Relaxed structures: Y8GeSe3S3

One point defect at a time was put into Y8GeSe3S3: S vacancy; Se vacancy; C interstitial. The perfect cell has 30 atoms. Its lattice was held, and the atoms relaxed.

Y8GeSe3S3 (R-3m), relaxed in r2SCAN:
{"group": "R-3m", "cell": {"a": 7.961, "c": 19.759}, "sites": [["Ge", "3a", 0, 0, 0], ["S", "9e", 0, 0.5, 0], ["Se", "9d", 0, 0.5, 0.5], ["Y", "6c", 0, 0, 0.2574], ["Y", "18h", 0.0049, 0.5024, 0.2544]]}

Y8GeSe3S3 (R-3m), relaxed in PBEsol:
{"group": "R-3m", "cell": {"a": 7.859, "c": 19.516}, "sites": [["Ge", "3a", 0, 0, 0], ["S", "9e", 0, 0.5, 0], ["Se", "9d", 0, 0.5, 0.5], ["Y", "6c", 0, 0, 0.2571], ["Y", "18h", 0.0059, 0.503, 0.254]]}

A neutral S vacancy in Y8GeSe3S3 (R-3m), 30-atom cell, relaxed in r2SCAN:
{"group": "C2/m", "cell": {"a": 13.788, "b": 7.961, "c": 13.951, "beta": 109.23}, "sites": [["Ge", "2a", 0, 0, 0], ["Ge", "2d", 0, 0.5, 0.5], ["S", "2b", 0, 0.5, 0], ["S", "4e", 0.25, 0.25, 0], ["S", "4f", 0.25, 0.25, 0.5], ["Se", "4i", 0.2493, 0.5, 0.7476], ["Se", "8j", 0.0003, 0.2499, 0.7498], ["Y", "4i", 0.1282, 0.5, 0.8835], ["Y", "4i", 0.1289, 0, 0.3853], ["Y", "4i", 0.1292, 0, 0.8809], ["Y", "4i", 0.1298, 0.5, 0.3825], ["Y", "8j", 0.1239, 0.2528, 0.1196], ["Y", "8j", 0.1246, 0.2452, 0.619]]}

A neutral S vacancy in Y8GeSe3S3 (R-3m), 30-atom cell, relaxed in PBEsol:
{"group": "C2/m", "cell": {"a": 13.612, "b": 7.859, "c": 13.779, "beta": 109.23}, "sites": [["Ge", "2a", 0, 0, 0], ["Ge", "2d", 0, 0.5, 0.5], ["S", "2b", 0, 0.5, 0], ["S", "4e", 0.25, 0.25, 0], ["S", "4f", 0.25, 0.25, 0.5], ["Se", "4i", 0.2487, 0.5, 0.7475], ["Se", "8j", 0.0003, 0.2494, 0.7495], ["Y", "4i", 0.1279, 0.5, 0.8831], ["Y", "4i", 0.1296, 0, 0.8807], ["Y", "4i", 0.1301, 0, 0.3841], ["Y", "4i", 0.1304, 0.5, 0.3819], ["Y", "8j", 0.1245, 0.2536, 0.1203], ["Y", "8j", 0.1251, 0.2446, 0.6194]]}

A neutral Se vacancy in Y8GeSe3S3 (R-3m), 30-atom cell, relaxed in r2SCAN:
{"group": "C2/m", "cell": {"a": 13.788, "b": 7.961, "c": 13.951, "beta": 109.23}, "sites": [["Ge", "4i", 0.249, 0, 0.2471], ["S", "4i", 0.2483, 0.5, 0.2454], ["S", "8j", 0.0003, 0.2505, 0.7512], ["Se", "2d", 0, 0.5, 0.5], ["Se", "4e", 0.25, 0.25, 0], ["Se", "4f", 0.25, 0.25, 0.5], ["Y", "4i", 0.1202, 0, 0.3662], ["Y", "4i", 0.1202, 0.5, 0.8707], ["Y", "4i", 0.1213, 0, 0.8676], ["Y", "4i", 0.1214, 0.5, 0.3625], ["Y", "8j", 0.1227, 0.2521, 0.1266], ["Y", "8j", 0.1269, 0.2461, 0.6336]]}

A neutral Se vacancy in Y8GeSe3S3 (R-3m), 30-atom cell, relaxed in PBEsol:
{"group": "C2/m", "cell": {"a": 13.612, "b": 7.859, "c": 13.779, "beta": 109.23}, "sites": [["Ge", "4i", 0.2488, 0, 0.2473], ["S", "4i", 0.2481, 0.5, 0.2456], ["S", "8j", 0.0004, 0.25, 0.7517], ["Se", "2d", 0, 0.5, 0.5], ["Se", "4e", 0.25, 0.25, 0], ["Se", "4f", 0.25, 0.25, 0.5], ["Y", "4i", 0.1198, 0, 0.367], ["Y", "4i", 0.1201, 0.5, 0.8709], ["Y", "4i", 0.1215, 0.5, 0.3629], ["Y", "4i", 0.1227, 0, 0.8672], ["Y", "8j", 0.1228, 0.2536, 0.1266], ["Y", "8j", 0.1264, 0.2452, 0.633]]}

A neutral C interstitial in Y8GeSe3S3 (R-3m), 30-atom cell, relaxed in r2SCAN:
{"group": "R-3m", "cell": {"a": 7.961, "c": 39.518}, "sites": [["C", "3a", 0, 0, 0], ["Ge", "6c", 0, 0, 0.2524], ["S", "18h", 0.0009, 0.5004, 0.7495], ["Se", "9d", 0, 0.5, 0.5], ["Se", "9e", 0, 0.5, 0], ["Y", "6c", 0, 0, 0.1217], ["Y", "6c", 0, 0, 0.3783], ["Y", "18h", 0.0003, 0.5001, 0.8781], ["Y", "18h", 0.0309, 0.5154, 0.627]]}

A neutral C interstitial in Y8GeSe3S3 (R-3m), 30-atom cell, relaxed in PBEsol:
{"group": "R-3m", "cell": {"a": 7.859, "c": 39.031}, "sites": [["C", "3b", 0, 0, 0.5], ["Ge", "6c", 0, 0, 0.2475], ["S", "18h", 0.0006, 0.5003, 0.2495], ["Se", "9d", 0, 0.5, 0.5], ["Se", "9e", 0, 0.5, 0], ["Y", "6c", 0, 0, 0.1218], ["Y", "6c", 0, 0, 0.3782], ["Y", "18h", 0.0006, 0.5003, 0.622], ["Y", "18h", 0.0314, 0.5157, 0.1271]]}
